Relaxed structures from a DFT study of F on Se's site in ZnSe (F-43m)

They can include metastable forms and reference structures, such as a clean host or a free molecule. Learned potentials proposed many of the starting structures, and made any amorphous part.

A periodic cell (FSe26Zn27, charge +1), relaxed in r2SCAN:
54
Lattice="-8.4998 0 8.4998 0 8.4998 8.4998 -8.4998 8.4998 0" pbc="T T T"
Zn -8.38 8.467 0.098
Zn -5.762 8.466 2.717
Zn -5.667 2.854 2.833
Zn -0.302 3.155 3.131
Se -7.116 7.097 4.218
Se -4.25 4.26 4.256
Se -9.927 9.897 4.264
Zn -5.668 5.723 5.633
Zn -2.841 2.848 5.676
Zn -8.478 8.505 5.689
Zn -5.656 11.292 5.661
Se -7.113 4.276 7.061
Se -9.919 7.08 7.071
Se -4.249 7.093 7.087
Se -12.746 9.893 7.084
Se -7.087 9.921 7.09
Se -9.919 12.762 7.086
Zn -5.4 3.125 8.233
Zn -8.49 5.72 8.507
Zn -2.797 5.723 8.505
Zn -11.301 8.501 8.513
Zn -5.664 8.521 8.497
Zn -2.827 11.29 8.489
Zn -8.499 11.354 8.501
Se -9.94 4.279 9.884
Se -12.765 7.085 9.876
Se -7.084 7.105 9.918
F -15.531 9.28 9.869
Se -9.909 9.92 9.911
Se -4.254 9.92 9.923
Se -7.079 12.749 9.914
Se -12.726 12.774 9.948
Se -9.88 15.597 9.953
Zn -11.367 5.716 11.334
Zn -5.677 5.72 11.323
Zn -8.503 8.522 11.337
Zn -2.854 8.505 11.312
Zn -11.335 11.296 11.344
Zn -8.514 14.126 11.35
Se -9.913 7.089 12.75
Se -12.817 9.873 12.679
Se -7.074 9.919 12.745
Se -9.926 12.706 12.765
Se -15.554 12.775 12.774
Se -12.736 15.58 12.752
Zn -5.678 8.5 14.135
Zn -8.499 5.718 14.204
Zn -11.332 8.519 14.166
Zn -8.51 11.294 14.171
Zn -11.331 14.152 14.162
Se -12.725 12.7 15.562
Se -15.538 15.585 15.604
Se -9.841 9.871 15.655
Zn -14.14 14.12 16.975

A periodic cell (FSe26Zn27, charge -1), relaxed in r2SCAN:
54
Lattice="-8.4998 0 8.4998 0 8.4998 8.4998 -8.4998 8.4998 0" pbc="T T T"
Zn -5.65 2.841 2.828
Zn -5.696 8.356 2.78
Zn -11.258 8.57 2.848
Se -9.76 10.044 4.085
Se -4.223 4.237 4.252
Se -7.095 7.038 4.274
Zn -11.32 5.689 5.643
Zn -8.527 8.568 5.582
Zn -11.311 11.243 5.644
Zn -8.468 2.847 5.706
Zn -5.648 5.64 5.685
Zn -14.082 8.589 5.706
Se -9.927 7.154 7.031
Se -7.065 4.252 7.116
Se -4.237 7.091 7.078
Se -7.074 9.925 7.053
Se -9.919 12.737 7.058
Se -12.851 10.057 7.179
Zn -8.532 5.711 8.43
Zn -11.381 8.587 8.41
Zn -11.281 2.854 8.504
Zn -5.669 8.518 8.492
Zn -8.495 11.34 8.48
Zn -11.345 14.141 8.491
Zn -8.434 16.858 8.531
Zn -6.33 2.912 9.159
Se -9.903 4.299 9.9
Se -12.702 7.066 9.862
Se -7.076 7.088 9.902
F -15.554 8.859 9.897
Se -9.92 9.923 9.899
Se -4.227 9.925 9.901
Se -7.069 12.746 9.902
Se -12.785 12.753 9.898
Se -9.931 15.542 9.93
Zn -8.063 2.9 10.902
Zn -11.324 5.674 11.326
Zn -8.485 8.521 11.311
Zn -11.37 11.35 11.298
Zn -8.506 14.138 11.344
Zn -14.107 14.215 11.353
Se -9.91 7.103 12.743
Se -12.805 9.877 12.677
Se -7.07 9.923 12.75
Se -15.569 12.802 12.737
Se -9.924 12.705 12.76
Se -12.704 15.655 12.752
Zn -14.172 11.355 14.112
Zn -8.498 5.675 14.157
Zn -11.326 8.53 14.162
Se -12.714 12.722 15.547
Se -15.525 15.565 15.534
Se -9.842 9.871 15.641
Zn -14.134 14.151 16.969

A periodic cell (FSe26Zn27, atomic moments summing to 0.5 μB), relaxed in r2SCAN:
54
Lattice="-8.4998 0 8.4998 0 8.4998 8.4998 -8.4998 8.4998 0" pbc="T T T"
Zn -8.411 8.49 0.083
Zn -5.744 8.486 2.749
Zn -2.824 0.022 2.841
Zn -5.662 2.846 2.833
Se -7.098 7.09 4.236
Se -9.866 9.954 4.202
Se -4.241 4.252 4.251
Zn -5.657 0.023 5.67
Zn -8.494 2.833 5.681
Zn -11.329 5.67 5.661
Zn -5.664 5.686 5.654
Zn -8.507 8.522 5.656
Zn -11.33 11.322 5.665
Se -7.085 4.258 7.088
Se -9.921 7.096 7.076
Se -4.248 7.088 7.083
Se -7.081 9.919 7.076
Se -12.793 9.951 7.128
Se -9.915 12.751 7.078
Zn -11.311 2.833 8.5
Zn -8.501 5.689 8.493
Zn -2.818 5.688 8.499
Zn -11.338 8.524 8.49
Zn -5.667 8.517 8.499
Zn -8.499 11.345 8.494
Zn -5.742 2.847 8.575
Se -9.905 4.256 9.91
Se -12.758 7.088 9.893
Se -7.08 7.088 9.914
F -15.58 9.292 9.919
Se -9.915 9.921 9.913
Se -4.243 9.919 9.918
Se -7.08 12.747 9.915
Se -12.753 12.759 9.918
Se -9.898 15.59 9.938
Zn -8.414 2.838 11.247
Zn -11.339 5.685 11.328
Zn -5.662 5.688 11.334
Zn -8.496 8.515 11.328
Zn -11.351 11.332 11.326
Zn -8.508 14.15 11.344
Se -9.911 7.087 12.746
Se -12.794 9.89 12.702
Se -7.078 9.92 12.749
Se -15.577 12.757 12.742
Se -9.923 12.721 12.756
Se -12.742 15.594 12.754
Zn -14.167 11.335 14.145
Zn -8.494 5.687 14.175
Zn -11.329 8.511 14.165
Se -9.864 9.892 15.63
Se -12.734 12.724 15.57
Se -15.555 15.59 15.595
Zn -14.151 14.15 16.985

A periodic cell (FSe26Zn27, charge +1), relaxed in r2SCAN:
54
Lattice="-8.4998 0 8.4998 0 8.4998 8.4998 -8.4998 8.4998 0" pbc="T T T"
Zn -8.471 5.686 2.816
Zn -0.333 3.167 3.115
Se -4.274 4.264 4.231
Se -7.056 7.16 4.154
Se -9.953 9.908 4.25
Zn -8.467 2.873 5.644
Zn -5.7 5.685 5.645
Zn -8.463 8.513 5.634
Zn -2.888 2.856 5.678
Zn -5.672 11.33 5.66
Se -9.88 7.075 7.034
Se -7.056 4.19 7.138
Se -4.28 7.092 7.064
Se -12.754 9.884 7.078
Se -7.098 9.938 7.064
Se -9.94 12.766 7.068
Zn -0.237 8.293 8.237
Zn -8.467 5.688 8.464
Zn -2.892 5.659 8.482
Zn -11.288 8.491 8.455
Zn -5.7 8.515 8.475
Zn -2.884 11.337 8.486
Zn -8.526 11.351 8.48
Zn -5.661 14.15 8.492
Zn -14.147 11.221 8.569
F -15.01 9.808 9.794
Se -9.96 4.29 9.862
Se -12.757 7.106 9.858
Se -7.102 7.099 9.905
Se -9.932 9.926 9.895
Se -4.289 9.929 9.891
Se -12.786 12.722 9.924
Se -7.094 12.754 9.884
Se -9.937 15.583 9.913
Zn -14.148 8.605 11.181
Zn -11.387 5.718 11.319
Zn -5.675 5.71 11.292
Zn -8.523 8.528 11.309
Zn -2.882 8.534 11.287
Zn -11.31 11.366 11.328
Zn -5.693 11.356 11.317
Se -9.937 7.099 12.728
Se -7.096 9.92 12.726
Se -12.779 9.951 12.693
Se -15.574 12.78 12.749
Se -9.89 12.773 12.735
Se -12.751 15.591 12.722
Zn -11.389 8.51 14.117
Zn -5.666 8.531 14.113
Zn -11.325 14.185 14.134
Zn -8.528 5.703 14.16
Se -9.946 9.959 15.538
Se -12.752 12.758 15.546
Se -15.558 15.586 15.561

A periodic cell (FSe26Zn27, atomic moments summing to 0.5 μB), relaxed in r2SCAN:
54
Lattice="-8.4998 0 8.4998 0 8.4998 8.4998 -8.4998 8.4998 0" pbc="T T T"
Se -4.228 4.225 4.203
Se -7.074 7.08 4.191
Se -9.876 9.878 4.178
Zn -5.656 5.655 5.621
Zn -8.489 8.489 5.63
Zn -11.314 11.294 5.619
Se -9.898 7.062 7.049
Se -4.237 7.055 7.044
Se -7.065 9.895 7.045
Se -9.906 12.714 7.041
Se -7.069 4.2 7.054
Se -12.769 9.886 7.053
Zn -8.4 0.094 8.477
Zn -8.484 5.639 8.455
Zn -11.329 8.497 8.451
Zn -5.657 8.488 8.46
Zn -14.319 11.153 8.536
Zn -8.488 11.321 8.458
Zn -11.334 14.13 8.472
Se -12.808 12.658 9.833
Se -9.868 15.599 9.834
Se -9.847 4.176 9.892
Se -12.78 7.11 9.887
Se -7.073 7.057 9.877
Se -9.906 9.894 9.875
Se -4.235 9.895 9.877
Se -7.072 12.731 9.877
F -15.368 10.005 10.461
Zn -5.648 5.644 11.277
Zn -11.319 5.655 11.272
Zn -8.49 8.49 11.288
Zn -2.816 8.481 11.272
Zn -14.187 8.57 11.318
Zn -16.875 11.224 11.266
Zn -11.331 11.34 11.274
Zn -5.659 11.322 11.29
Zn -8.498 14.172 11.272
Se -9.903 7.047 12.705
Se -12.728 9.919 12.721
Se -7.075 9.894 12.71
Se -15.55 12.705 12.695
Se -9.908 12.743 12.695
Se -12.73 15.556 12.695
Zn -8.484 5.627 14.111
Zn -11.324 8.477 14.119
Zn -5.659 8.481 14.115
Zn -14.141 11.337 14.145
Zn -8.498 11.33 14.118
Zn -11.318 14.166 14.121
Se -9.904 9.905 15.538
Se -15.579 15.565 15.534
Se -12.722 12.743 15.557
Zn -11.309 11.325 16.964
Zn -14.166 14.169 16.957

A periodic cell (FSe26Zn27, charge -1), relaxed in r2SCAN:
54
Lattice="-8.4998 0 8.4998 0 8.4998 8.4998 -8.4998 8.4998 0" pbc="T T T"
Zn -0.056 0.426 0.425
Zn -8.507 10.643 2.17
Zn -8.518 5.724 2.826
Se -7.051 7.162 4.188
Se -9.944 9.909 4.211
Se -4.269 4.256 4.253
Zn -2.817 2.836 5.641
Zn -8.531 8.533 5.628
Zn -8.507 2.838 5.714
Zn -11.365 5.685 5.689
Zn -5.699 5.69 5.661
Zn -2.819 8.502 5.687
Se -9.885 7.064 7.081
Se -4.272 7.087 7.084
Se -12.727 9.897 7.08
Se -7.105 9.921 7.073
Se -9.92 12.756 7.079
Se -7.038 4.196 7.15
Zn -8.513 5.626 8.531
Zn -2.831 5.693 8.498
Zn -11.303 8.492 8.496
Zn -5.69 8.522 8.505
Zn -8.511 11.348 8.499
Zn -14.017 11.322 8.57
Se -9.91 4.2 9.929
Se -12.725 7.065 9.907
Se -7.092 7.077 9.924
Se -9.922 9.925 9.933
Se -4.262 9.919 9.919
Se -7.102 12.769 9.925
Se -9.977 15.589 9.94
Se -12.708 12.801 9.971
F -14.506 10.078 10.086
Zn -11.3 5.645 11.332
Zn -8.505 8.504 11.345
Zn -14.014 8.578 11.313
Zn -5.683 11.34 11.329
Zn -11.308 11.373 11.378
Zn -14.253 14.115 11.402
Zn -11.405 16.965 11.39
Se -15.721 12.626 12.625
Se -9.91 7.073 12.766
Se -7.094 9.923 12.77
Se -12.709 9.963 12.813
Se -9.884 12.79 12.793
Se -12.84 15.56 12.805
Zn -14.25 11.413 14.108
Zn -16.924 14.163 14.165
Zn -14.247 16.983 14.246
Se -9.958 9.94 15.584
Se -12.833 12.79 15.576
Se -15.718 15.716 15.716
Zn -11.372 11.397 16.966
Zn -14.245 14.249 16.971

A periodic cell (FSe63Zn64, charge +1), relaxed in r2SCAN:
128
Lattice="-11.333 0 11.333 0 11.333 11.333 -11.333 11.333 0" pbc="T T T"
Zn -11.212 11.282 0.105
Zn -8.606 11.282 2.712
Zn -5.673 2.842 2.838
Zn -5.678 8.509 2.833
Zn -0.298 3.134 3.131
Se -4.25 4.258 4.25
Se -7.086 7.085 4.245
Se -9.945 9.917 4.228
Se -12.771 12.723 4.273
Zn -8.497 8.515 5.647
Zn -5.667 0.006 5.663
Zn -8.494 2.842 5.658
Zn -2.857 2.852 5.69
Zn -5.668 5.682 5.667
Zn -0.006 5.709 5.701
Zn -11.314 11.323 5.694
Zn -8.493 14.127 5.669
Se -7.083 4.256 7.084
Se -9.924 7.096 7.065
Se -4.25 7.087 7.084
Se -12.753 9.915 7.082
Se -7.09 9.921 7.075
Se -15.583 12.751 7.084
Se -9.919 12.75 7.093
Se -12.749 15.591 7.084
Zn -5.646 2.851 8.48
Zn -8.493 5.709 8.466
Zn -2.834 5.682 8.501
Zn -11.331 8.508 8.5
Zn -5.66 8.517 8.494
Zn -14.162 11.339 8.5
Zn -8.498 11.332 8.507
Zn -11.338 14.175 8.507
Zn -5.662 14.154 8.495
Zn -8.499 16.977 8.495
Zn -11.333 19.841 8.512
Se -9.942 4.276 9.898
Se -12.752 7.082 9.911
Se -7.079 7.09 9.914
Se -15.58 9.914 9.908
Se -9.921 9.918 9.918
Se -4.24 9.92 9.925
Se -18.394 12.72 9.896
Se -7.085 12.749 9.918
Se -12.752 12.751 9.914
Se -15.583 15.59 9.918
Se -9.917 15.577 9.918
Se -12.744 18.418 9.92
Zn -8.216 3.115 11.049
Zn -11.323 5.721 11.341
Zn -5.633 5.708 11.327
Zn -14.164 8.507 11.331
Zn -8.491 8.521 11.325
Zn -16.966 11.321 11.349
Zn -11.332 11.343 11.333
Zn -5.673 11.331 11.33
Zn -2.836 14.127 11.326
Zn -14.158 14.175 11.328
Zn -8.502 14.164 11.334
Zn -11.331 16.996 11.332
Zn -5.66 16.976 11.333
Zn -14.146 19.848 11.331
Zn -8.479 19.786 11.313
Se -12.768 4.278 12.722
Se -15.596 7.092 12.737
Se -18.426 9.908 12.717
Se -12.747 9.918 12.743
F -21.217 12.115 12.717
Se -9.915 12.749 12.75
Se -15.573 12.751 12.746
Se -12.747 15.579 12.747
Se -9.912 18.406 12.747
Se -9.916 7.109 12.751
Se -7.083 9.919 12.755
Se -4.259 12.749 12.754
Se -18.399 15.607 12.776
Se -7.084 15.576 12.75
Se -15.565 18.429 12.758
Se -12.727 21.251 12.779
Zn -2.86 11.323 14.148
Zn -14.2 5.709 14.172
Zn -8.508 5.72 14.157
Zn -11.341 8.52 14.175
Zn -5.666 8.508 14.166
Zn -14.159 11.331 14.167
Zn -8.5 11.343 14.166
Zn -16.995 14.129 14.173
Zn -11.33 14.166 14.163
Zn -14.169 16.981 14.164
Zn -8.498 16.996 14.165
Zn -11.344 19.788 14.177
Se -18.509 12.718 15.487
Se -12.753 7.089 15.587
Se -15.59 9.919 15.574
Se -9.91 9.918 15.582
Se -12.745 12.748 15.578
Se -7.079 12.751 15.585
Se -21.222 15.61 15.603
Se -15.593 15.561 15.578
Se -9.913 15.578 15.58
Se -18.41 18.415 15.586
Se -12.759 18.388 15.593
Se -15.581 21.248 15.588
Zn -14.173 8.516 17.006
Zn -8.498 8.506 16.997
Zn -17.035 11.338 16.962
Zn -11.334 11.331 16.992
Zn -14.167 14.154 17.001
Zn -16.998 16.988 16.999
Zn -11.33 16.981 17.002
Zn -14.165 19.825 16.999
Se -12.74 9.919 18.424
Se -15.581 12.729 18.415
Se -9.911 12.75 18.406
Se -18.419 15.559 18.401
Se -12.744 15.561 18.427
Se -21.236 18.425 18.43
Se -15.581 18.403 18.414
Se -18.407 21.246 18.415
Zn -8.514 11.321 19.8
Zn -11.339 14.129 19.827
Zn -14.165 16.988 19.831
Zn -16.996 19.824 19.829
Zn -14.129 11.338 19.867
Se -18.399 18.383 21.234
Se -12.654 12.718 21.342
Se -15.567 15.559 21.252
Se -21.215 21.24 21.259

A periodic cell (FSe63Zn64, charge -1), relaxed in r2SCAN:
128
Lattice="-11.333 0 11.333 0 11.333 11.333 -11.333 11.333 0" pbc="T T T"
Zn -5.654 2.837 2.829
Zn -8.498 5.668 2.833
Zn -8.54 11.173 2.779
Zn -14.099 11.395 2.864
Se -12.575 12.861 4.074
Se -4.239 4.249 4.245
Se -7.076 7.076 4.254
Se -9.943 9.87 4.277
Zn -11.366 11.396 5.597
Zn -14.077 14.135 5.576
Zn -8.503 2.835 5.681
Zn -5.664 5.647 5.677
Zn -11.338 5.653 5.691
Zn -14.166 8.514 5.665
Zn -8.504 8.482 5.68
Zn -16.978 11.354 5.674
Se -12.745 9.954 7.049
Se -7.089 4.244 7.1
Se -9.921 7.075 7.097
Se -4.252 7.087 7.084
Se -7.09 9.922 7.077
Se -15.574 12.795 7.07
Se -9.919 12.752 7.066
Se -12.744 15.582 7.072
Zn -8.511 5.649 8.533
Zn -14.164 5.671 8.498
Zn -16.996 8.519 8.494
Zn -11.339 8.534 8.474
Zn -5.668 8.511 8.501
Zn -8.509 11.345 8.491
Zn -14.176 11.355 8.474
Zn -11.33 14.169 8.486
Zn -14.177 16.981 8.496
Zn -11.302 2.846 8.554
Zn -19.767 11.409 8.562
Zn -17.084 14.113 8.584
Se -12.777 7.137 9.888
Se -7.083 7.096 9.918
Se -9.915 9.925 9.914
Se -4.243 9.921 9.923
Se -15.6 9.957 9.903
Se -12.752 12.756 9.912
Se -7.079 12.751 9.913
Se -15.6 15.578 9.922
Se -9.914 15.586 9.912
Se -12.756 18.41 9.909
Se -9.914 4.263 9.952
Se -18.574 12.863 10.073
Zn -5.7 5.649 11.345
Zn -16.979 5.661 11.325
Zn -11.376 5.69 11.289
Zn -14.188 8.541 11.321
Zn -8.512 8.496 11.342
Zn -11.338 11.341 11.328
Zn -5.658 11.344 11.341
Zn -17.063 11.409 11.265
Zn -14.183 14.169 11.336
Zn -8.497 14.171 11.329
Zn -11.335 17.003 11.33
Zn -14.177 19.818 11.339
Zn -14.12 2.85 11.361
Zn -11.277 22.51 11.376
Zn -9.169 2.902 12.001
Se -15.58 7.094 12.738
Se -9.918 7.075 12.749
Se -18.374 9.879 12.712
Se -7.082 9.925 12.747
F -21.218 11.636 12.722
Se -15.602 12.753 12.743
Se -9.917 12.755 12.749
Se -18.454 15.597 12.746
Se -12.753 15.585 12.749
Se -7.078 15.585 12.747
Se -9.913 18.413 12.747
Se -12.759 4.301 12.752
Se -12.753 9.928 12.752
Se -4.233 12.751 12.752
Se -15.595 18.409 12.754
Se -12.774 21.205 12.777
Zn -10.887 2.877 13.719
Zn -17.054 14.181 14.132
Zn -14.164 5.68 14.16
Zn -16.993 8.496 14.16
Zn -11.324 8.498 14.154
Zn -5.643 8.534 14.17
Zn -8.496 11.341 14.169
Zn -14.18 11.35 14.155
Zn -11.337 14.173 14.169
Zn -19.791 17.025 14.206
Zn -14.19 16.986 14.171
Zn -11.346 19.8 14.181
Se -18.508 12.719 15.494
Se -12.755 7.107 15.587
Se -15.591 9.927 15.579
Se -9.921 9.927 15.583
Se -12.753 12.752 15.586
Se -7.08 12.756 15.583
Se -21.252 15.635 15.59
Se -15.605 15.558 15.582
Se -9.917 15.584 15.586
Se -12.766 18.386 15.599
Se -18.388 18.47 15.608
Se -15.551 21.287 15.578
Zn -11.327 5.681 16.996
Zn -14.171 8.521 17.004
Zn -8.49 8.541 17.017
Zn -11.323 11.35 17.011
Zn -17.046 11.357 16.956
Zn -19.863 14.184 16.951
Zn -14.175 14.168 17.007
Zn -16.998 17.006 16.996
Se -12.745 9.928 18.425
Se -15.585 12.727 18.418
Se -9.911 12.754 18.434
Se -18.415 15.565 18.395
Se -12.75 15.557 18.437
Se -21.238 18.429 18.412
Se -15.579 18.423 18.413
Se -18.406 21.289 18.432
Zn -16.993 14.171 19.824
Zn -19.827 16.994 19.811
Zn -22.66 19.83 19.826
Zn -14.124 11.356 19.879
Se -15.563 15.564 21.247
Se -18.398 18.395 21.23
Se -21.212 21.212 21.21
Se -12.663 12.718 21.342
Zn -19.817 19.817 22.651

A periodic cell (FSe63Zn64, atomic moments summing to 0.5 μB), relaxed in r2SCAN:
128
Lattice="-11.333 0 11.333 0 11.333 11.333 -11.333 11.333 0" pbc="T T T"
Zn -5.654 5.654 -0.001
Zn -11.258 11.237 0.07
Zn -5.662 2.832 2.831
Zn -5.665 8.491 2.835
Zn -8.573 11.239 2.755
Zn -14.133 11.363 2.839
Se -12.637 12.804 4.138
Se -4.238 4.242 4.247
Se -7.079 7.07 4.253
Se -9.939 9.887 4.251
Zn -11.34 11.362 5.633
Zn -14.116 14.146 5.616
Zn -8.502 2.832 5.671
Zn -11.334 5.654 5.679
Zn -5.66 5.652 5.672
Zn -14.166 8.511 5.666
Zn -8.498 8.492 5.667
Zn -16.99 11.347 5.675
Se -7.086 4.242 7.095
Se -9.92 7.08 7.088
Se -4.25 7.081 7.083
Se -12.749 9.943 7.064
Se -7.086 9.918 7.077
Se -9.915 12.75 7.074
Se -15.583 12.778 7.084
Se -12.747 15.575 7.072
Zn -11.335 2.826 8.52
Zn -14.167 5.672 8.499
Zn -8.499 5.665 8.509
Zn -2.84 5.653 8.493
Zn -16.999 8.511 8.5
Zn -11.335 8.525 8.483
Zn -5.663 8.508 8.496
Zn -14.175 11.347 8.49
Zn -8.502 11.339 8.496
Zn -19.825 11.363 8.531
Zn -11.332 14.165 8.494
Zn -11.335 19.824 8.497
Zn -17.05 14.146 8.55
Se -9.944 4.266 9.929
Se -12.768 7.121 9.898
Se -7.082 7.089 9.916
Se -15.6 9.943 9.916
Se -9.915 9.922 9.914
Se -4.243 9.917 9.92
Se -7.081 12.749 9.913
Se -12.751 12.752 9.914
Se -15.595 15.575 9.92
Se -9.915 15.578 9.912
Se -12.753 18.404 9.912
Se -18.528 12.804 10.029
Zn -14.146 2.826 11.332
Zn -11.354 5.713 11.312
Zn -5.677 5.665 11.332
Zn -14.182 8.525 11.332
Zn -8.501 8.51 11.334
Zn -11.335 11.34 11.331
Zn -5.664 11.34 11.334
Zn -17.031 11.363 11.326
Zn -14.171 14.165 11.334
Zn -8.498 14.165 11.33
Zn -11.335 16.991 11.329
Zn -14.168 19.825 11.332
Zn -8.487 19.791 11.319
Zn -8.705 2.873 11.539
Se -12.737 4.266 12.721
Se -15.577 7.079 12.746
Se -18.411 9.886 12.725
Se -7.08 9.923 12.75
F -21.242 11.947 12.739
Se -4.241 12.75 12.748
Se -9.916 12.75 12.75
Se -7.079 15.577 12.748
Se -9.916 18.399 12.749
Se -9.916 7.094 12.75
Se -12.752 9.923 12.751
Se -15.591 12.751 12.752
Se -18.429 15.599 12.779
Se -12.753 15.578 12.75
Se -15.588 18.412 12.753
Se -12.751 21.22 12.772
Zn -11.126 2.873 13.959
Zn -14.157 5.665 14.167
Zn -8.479 5.714 14.188
Zn -11.332 8.51 14.166
Zn -5.65 8.525 14.168
Zn -14.17 11.34 14.164
Zn -8.498 11.34 14.168
Zn -17.02 14.159 14.167
Zn -11.335 14.166 14.167
Zn -14.178 16.988 14.167
Zn -8.498 16.99 14.168
Zn -11.345 19.792 14.178
Se -18.494 12.711 15.505
Se -12.75 7.089 15.583
Se -15.589 9.918 15.58
Se -9.916 9.923 15.586
Se -12.753 12.749 15.586
Se -7.081 12.752 15.585
Se -21.221 15.599 15.571
Se -15.597 15.567 15.586
Se -9.918 15.577 15.586
Se -12.765 18.39 15.599
Se -18.397 18.454 15.602
Se -15.563 21.276 15.583
Zn -11.334 5.665 16.989
Zn -14.17 8.508 17.002
Zn -8.498 8.525 17.016
Zn -17.033 11.341 16.966
Zn -11.331 11.34 17.002
Zn -19.832 14.159 16.979
Zn -14.174 14.162 17.007
Zn -16.999 17.006 17
Se -12.746 9.918 18.422
Se -15.583 12.727 18.416
Se -9.918 12.75 18.425
Se -18.413 15.567 18.401
Se -12.752 15.567 18.431
Se -21.246 18.412 18.41
Se -15.583 18.422 18.416
Se -18.415 21.276 18.434
Zn -16.993 14.162 19.825
Zn -19.832 16.988 19.819
Zn -14.134 11.34 19.865
Se -15.568 15.567 21.246
Se -18.4 18.389 21.233
Se -21.224 21.218 21.243
Se -12.673 12.711 21.326

A periodic cell (FSe26Zn27, charge +1), relaxed in r2SCAN:
54
Lattice="-8.4998 0 8.4998 0 8.4998 8.4998 -8.4998 8.4998 0" pbc="T T T"
Zn -2.876 5.711 2.847
Zn -0.346 3.187 3.175
Se -7.077 7.112 4.191
Se -4.259 4.249 4.253
Se -9.952 9.895 4.286
Zn -2.874 2.851 5.708
Zn -5.67 5.672 5.666
Zn -0.016 5.713 5.711
Zn -8.462 8.501 5.667
Zn -2.831 8.498 5.668
Zn -5.66 11.296 5.668
Se -7.077 4.188 7.114
Se -9.883 7.055 7.051
Se -4.252 7.081 7.085
Se -12.745 9.852 7.078
Se -7.079 9.911 7.088
Se -9.921 12.75 7.095
Zn -8.466 5.674 8.488
Zn -2.833 5.678 8.504
Zn -16.851 8.513 8.513
Zn -11.276 8.477 8.476
Zn -5.666 8.499 8.498
Zn -14.157 11.221 8.482
Zn -8.5 11.334 8.498
Zn -2.837 11.293 8.485
Zn -5.644 14.108 8.473
F -15.292 9.574 9.592
Se -9.961 4.285 9.884
Se -12.75 7.075 9.855
Se -7.081 7.081 9.913
Se -9.908 9.902 9.905
Se -4.255 9.911 9.912
Se -12.784 12.686 9.904
Se -7.073 12.736 9.906
Se -9.851 15.621 9.904
Zn -14.161 8.488 11.219
Zn -5.66 5.67 11.295
Zn -8.496 8.505 11.327
Zn -2.834 8.498 11.291
Zn -11.324 11.322 11.318
Zn -5.668 11.333 11.331
Zn -8.493 14.153 11.316
Se -9.916 7.087 12.749
Se -12.783 9.9 12.693
Se -7.073 9.902 12.74
Se -9.901 12.726 12.729
Se -12.719 15.551 12.711
Se -15.557 12.784 12.793
Zn -5.644 8.473 14.104
Zn -11.311 14.149 14.141
Zn -8.495 11.321 14.153
Se -9.853 9.896 15.622
Se -12.721 12.712 15.552
Se -15.521 15.574 15.581

A periodic cell (FSe26Zn27, charge +1), relaxed in HSE06:
54
Lattice="-8.4998 0 8.4998 0 8.4998 8.4998 -8.4998 8.4998 0" pbc="T T T"
Zn -8.376 8.467 0.106
Zn -5.77 8.467 2.713
Zn -5.667 2.851 2.833
Zn -0.291 3.15 3.125
Se -7.112 7.093 4.226
Se -4.249 4.26 4.25
Se -9.931 9.896 4.268
Zn -5.66 5.72 5.634
Zn -2.84 2.854 5.675
Zn -8.477 8.503 5.691
Zn -5.647 11.288 5.66
Se -7.117 4.279 7.055
Se -9.922 7.08 7.07
Se -4.247 7.099 7.084
Se -12.737 9.886 7.075
Se -7.084 9.923 7.09
Se -9.915 12.761 7.087
Zn -5.392 3.128 8.227
Zn -8.49 5.721 8.508
Zn -2.8 5.721 8.497
Zn -11.301 8.499 8.518
Zn -5.66 8.522 8.495
Zn -2.826 11.288 8.478
Zn -8.498 11.352 8.501
Zn -5.644 14.124 8.48
Se -9.948 4.278 9.879
Se -12.764 7.083 9.88
Se -7.082 7.111 9.916
F -15.543 9.294 9.881
Se -9.908 9.922 9.915
Se -4.252 9.924 9.919
Se -7.079 12.748 9.916
Se -9.889 15.593 9.95
Se -12.719 12.779 9.954
Zn -11.365 5.719 11.338
Zn -5.678 5.721 11.323
Zn -8.505 8.52 11.339
Zn -2.858 8.503 11.312
Zn -11.337 11.293 11.349
Zn -8.512 14.13 11.347
Se -12.819 9.862 12.674
Se -7.08 9.922 12.745
Se -9.916 7.097 12.753
Se -9.922 12.711 12.757
Se -15.544 12.778 12.784
Se -12.736 15.576 12.757
Zn -5.683 8.498 14.135
Zn -8.504 5.718 14.2
Zn -11.332 8.521 14.167
Zn -8.516 11.293 14.171
Zn -11.329 14.147 14.162
Se -12.734 12.708 15.567
Se -15.542 15.581 15.599
Se -9.837 9.86 15.657

A periodic cell (FSe26Zn27, charge -1), relaxed in HSE06:
54
Lattice="-8.4998 0 8.4998 0 8.4998 8.4998 -8.4998 8.4998 0" pbc="T T T"
Zn -5.651 2.843 2.83
Zn -5.698 8.35 2.775
Zn -11.253 8.576 2.848
Se -9.759 10.05 4.088
Se -4.222 4.238 4.25
Se -7.091 7.035 4.276
Zn -11.319 5.692 5.646
Zn -8.523 8.574 5.58
Zn -11.315 11.246 5.647
Zn -8.47 2.846 5.704
Zn -5.646 5.637 5.687
Zn -14.084 8.588 5.709
Se -9.924 7.16 7.03
Se -7.071 4.256 7.108
Se -4.235 7.099 7.07
Se -7.071 9.925 7.056
Se -9.916 12.74 7.057
Se -12.852 10.057 7.181
Zn -8.534 5.712 8.434
Zn -11.383 8.589 8.413
Zn -11.278 2.854 8.505
Zn -2.852 5.64 8.484
Zn -5.666 8.517 8.493
Zn -8.497 11.343 8.479
Zn -8.436 16.852 8.535
Zn -6.322 2.91 9.153
Se -9.909 4.3 9.904
Se -12.699 7.062 9.864
Se -7.077 7.089 9.903
F -15.551 8.832 9.891
Se -9.92 9.923 9.9
Se -4.227 9.927 9.902
Se -7.066 12.749 9.899
Se -12.776 12.759 9.904
Se -9.936 15.534 9.93
Zn -8.065 2.882 10.899
Zn -11.321 5.674 11.329
Zn -8.486 8.522 11.314
Zn -11.373 11.346 11.3
Zn -8.506 14.136 11.344
Zn -14.109 14.217 11.358
Se -9.914 7.109 12.746
Se -12.812 9.872 12.674
Se -15.571 12.804 12.74
Se -7.07 9.922 12.75
Se -9.928 12.707 12.758
Se -12.698 15.659 12.752
Zn -14.175 11.356 14.109
Zn -8.499 5.676 14.153
Zn -11.325 8.54 14.159
Se -12.713 12.718 15.546
Se -15.529 15.563 15.534
Se -9.838 9.871 15.645
Zn -14.131 14.152 16.964
